Relaxed structures: W2Mo2S5Se3

In W2Mo2S5Se3, one Mo atom in 4 (next to 3 S and 3 Se) was replaced by V or In. All runs used one cell of 24 atoms, in which the atoms and the lattice relaxed.

W2Mo2S5Se3 (Cm), relaxed in rVV10:
{"group": "Cm", "cell": {"a": 26.165, "b": 3.266, "c": 5.65, "beta": 101.77}, "sites": [["Mo", "2a", 0.1272, 0, 0.7964], ["Mo", "2a", 0.374, 0, 0.7019], ["S", "2a", 0.0663, 0, 0.4064], ["S", "2a", 0.1873, 0.5, 0.0234], ["S", "2a", 0.1888, 0, 0.5218], ["S", "2a", 0.3138, 0.5, 0.4784], ["S", "2a", 0.434, 0, 0.0935], ["Se", "2a", 0.0595, 0.5, 0.9019], ["Se", "2a", 0.3058, 0, 0.9716], ["Se", "2a", 0.442, 0.5, 0.6004], ["W", "2a", 0.1274, 0.5, 0.3007], ["W", "2a", 0.3739, 0.5, 0.2037]]}

V substituting for Mo (next to 3 S and 3 Se) in W2Mo2S5Se3 (Cm), 1 in 4, spin-polarized, relaxed in rVV10:
24
Lattice="-1.1392 3.2745 5.5476 1.1392 3.2745 -5.5476 -12.9461 1.6372 0.0504" pbc="T T T"
W -2.363 3.272 -4.404
S -10.565 4.912 -3.253
S -4.196 3.239 -2.839
S -7.497 4.911 -2.628
Se -1.068 3.247 -2.199
V -2.926 1.637 -1.636
Mo -2.928 4.912 -1.633
Mo -9.417 4.912 -1.096
Se -11.305 3.275 -0.503
Se -11.307 6.548 -0.507
Se -4.973 1.637 -0.158
Se -5.013 4.912 -0.131
S -8.108 3.273 0.157
S -8.108 6.551 0.157
S -1.844 1.637 0.484
S -1.814 4.912 0.526
W -3.502 3.277 1.144
W -9.987 3.274 1.702
W -9.989 6.549 1.701
S -11.705 4.911 2.293
S -5.335 3.31 2.708
S -8.638 4.912 2.92
Se -2.207 3.302 3.349
Mo -10.558 4.912 4.451

In substituting for Mo (next to 3 S and 3 Se) in W2Mo2S5Se3 (Cm), 1 in 4, spin-polarized, relaxed in rVV10:
24
Lattice="-1.1671 3.3217 5.6722 1.1675 3.3216 -5.672 -13.0173 1.66 0.1027" pbc="T T T"
W -2.356 3.354 -4.495
S -10.582 4.982 -3.265
S -4.261 3.424 -3.016
S -7.549 4.984 -2.639
Se -0.964 3.415 -2.301
In -2.967 1.66 -1.672
Mo -2.94 4.982 -1.684
Mo -9.468 4.983 -1.069
Se -11.341 3.321 -0.447
Se -11.337 6.644 -0.44
Se -5.123 1.66 -0.067
Se -4.997 4.981 -0.12
S -8.181 3.324 0.208
S -8.178 6.641 0.209
S -1.874 4.981 0.534
S -1.814 1.66 0.648
W -3.524 3.287 1.178
W -10.048 3.322 1.796
W -10.043 6.643 1.799
S -11.749 4.984 2.409
S -5.429 3.218 2.657
S -8.715 4.981 3.033
Se -2.131 3.227 3.372
Mo -10.633 4.982 4.604
